Relaxed structures: CaFe2S4

Hydrostatic pressure was applied to CaFe2S4. The atoms and the lattice relaxed at each pressure.

CaFe2S4 (I41/amd), at 3 GPa, spin-polarized, relaxed in PBE:
{"group": "I4_1/amd", "origin": 2, "cell": {"a": 6.51, "c": 11.466}, "sites": [["Ca", "4a", 0, 0.25, 0.875], ["Fe", "8d", 0, 0, 0.5], ["S", "16h", 0, 0.0108, 0.2968]]}

CaFe2S4 (I41/amd), at 6 GPa, spin-polarized, relaxed in PBE:
{"group": "I4_1/amd", "origin": 2, "cell": {"a": 6.27, "c": 11.649}, "sites": [["Ca", "4a", 0, 0.25, 0.875], ["Fe", "8d", 0, 0, 0.5], ["S", "16h", 0, 0.0002, 0.6976]]}

CaFe2S4 (started in I41/amd), at 9 GPa, spin-polarized, relaxed in PBE:
{"group": "Imma", "cell": {"a": 6.106, "b": 6.109, "c": 11.731}, "sites": [["Ca", "4e", 0, 0.25, 0.625], ["Fe", "4a", 0, 0, 0], ["Fe", "4c", 0.25, 0.25, 0.25], ["S", "8h", 0, 0.0071, 0.8057], ["S", "8i", 0.2429, 0.25, 0.4443]]}
